Crystal record: Ca2Cu3Ga (P63/mmc)

The starting structure is a calculated one from the Alexandria database (agm005682782).

Method
Structure relaxed by r2SCAN in our DFT code. Also run on that structure: the hybrid HSE06 (our DFT code). Relaxed separately: PBEsol (our DFT code) and the machine-learned potential PET-MAD-S 1.6.

Computing times, on virtual CPUs of a shared AMD EPYC server
Method | k-points | One run
r2SCAN (our DFT code) | 7×7×4 | 62 s on 1 CPU
r2SCAN (GPAW) | 7×7×4 | not given
PBEsol (our DFT code) | 7×7×4 | 34 s on 1 CPU
r2SCAN+D3(BJ) (our DFT code) | 7×7×4 | 43 s on 1 CPU
HSE06 (our DFT code) | 7×7×4 | 49 s on 8 CPUs
HISS (our DFT code) | 7×7×4 | 56 s on 8 CPUs
PET-MAD-S 1.6 | n/a | under 1 s on 1 CPU
One run is the wall time to compute the 12-atom cell from scratch, at fixed geometry with those k-points, plus any analysis of its bands, orbitals and charges, which differs between methods.

HSE06 tends to make a metal's bands too wide and its moments too large, so a GGA is often nearer to measurement. The density of states is a broadened average over interpolated bands, and can be 20% or more from the value at the Fermi level itself.

Structure
data_Ca2Cu3Ga
_symmetry_space_group_name_H-M 'P63/mmc'
_symmetry_Int_Tables_number 194
_cell_length_a 5.355
_cell_length_b 5.355
_cell_length_c 8.54
_cell_angle_alpha 90
_cell_angle_beta 90
_cell_angle_gamma 120
loop_
_atom_site_label
_atom_site_fract_x
_atom_site_fract_y
_atom_site_fract_z
Ca1 0.3333 0.6667 0.0582
Cu1 0.3316 0.1658 0.25
Ga1 0 0 0

Stability
At 0 K, PBEsol finds no imaginary vibration at the zone centre.

Properties
Property | r2SCAN | HSE06 | PBEsol | PET-MAD-S 1.6
Formation energy (eV/atom) | −0.228 | n/a | −0.229 | −0.220
Volume per atom (Å³) | 17.67 | n/a | 17.23 | 17.74
Bulk modulus (GPa) | n/a | n/a | 72 | 62
Density of states within 0.4 eV of E_F (states/eV per atom) | 0.43 | 0.34 | 0.46 | n/a
Shear modulus (GPa) | n/a | n/a | 35 | 27
Debye temperature from elasticity (K) | n/a | n/a | 327 | 290
Highest phonon at Γ (cm⁻¹) | n/a | n/a | 220 | 221

It has no band gap in r2SCAN. It has none in HSE06 or HISS either.